Tetragonal CoNi4 from first principles

This crystal was modelled from CoPd4 (I4/mmm) by replacing Pd by Ni.

Method
We optimised the atoms and lattice with plane-wave r2SCAN, keeping the symmetry. For comparison we relaxed it with the hybrid HSE06 and PBEsol.

Computing times, on virtual CPUs of a shared AMD EPYC server
Method | k-points | One run
r2SCAN | 14×14×14 | 2.4 min on 1 CPU
PBEsol | 14×14×14 | 98 s on 1 CPU
r2SCAN+rVV10 | 14×14×14 | 1.8 min on 1 CPU
HSE06 | 11×11×11 | 49 s on 16 CPUs
PBEsol+DMFT (w2dynamics) | 14×14×14 | not given
One run is the wall time to compute the 5-atom cell from scratch, at fixed geometry with those k-points, plus any analysis of its bands, orbitals and charges, which differs between methods. DMFT's k-points and times are for primitive cells, which can have fewer atoms, and one run covers its bands and all the iterations of its loop.

r2SCAN tends to overstate a metal's moments. HSE06 tends to make a metal's bands too wide and its moments too large, so a GGA is often nearer to measurement. The density of states is a broadened average over interpolated bands, and can be 20% or more from the value at the Fermi level itself. Bulk CoNi4 was computed with parallel spins. At its relaxed geometry under PBEsol, the lower of two antiparallel starts ends about 20 meV per magnetic atom higher, and no other order was tried.

Properties
Formation energy (eV/atom): r2SCAN gives −0.009, HSE06 gives −0.060, PBEsol gives −0.004
Spin moment per atom (μB): r2SCAN gives 0.95, HSE06 gives 1.08, PBEsol gives 0.81
Volume per atom (Å³): r2SCAN gives 10.55, HSE06 gives 10.93, PBEsol gives 10.38
Bulk modulus (GPa): PBEsol gives 233
Density of states at E_F (states/eV per atom): r2SCAN gives 1.04, HSE06 gives 0.46, PBEsol gives 1.31

It has no band gap in r2SCAN, and the states at the Fermi level are mainly Ni d. It has none in HSE06 either. Dynamical mean-field theory (PBEsol+DMFT in w2dynamics; U = 7.3 eV and J = 0.88 eV on Co d; U = 8.5 eV and J = 0.93 eV on Ni d) describes the paramagnet at 600 K. Such results depend on U and J. The paramagnet is a metal whose quasiparticles are damped, so its mass enhancement is rough. It has a mass enhancement of 2.4 and unscreened d moments of up to 1.2 μB.

Stability
At 0 K, r2SCAN finds no imaginary vibration at the zone centre, though HSE06 finds it unstable, with imaginary vibration at the zone centre (down to 28i cm⁻¹).

Structure
The crystal is tetragonal (I4/mmm). Its primitive cell in POSCAR format:
CoNi4
1.0
0 -2.4491 0
-2.4491 0 0
1.2246 -1.2246 -8.7953
Co Ni
1 4
Direct
0 0 0
0.2008 0.7992 0.5984
0.7992 0.2008 0.4016
0.3997 0.6003 0.2007
0.6003 0.3997 0.7993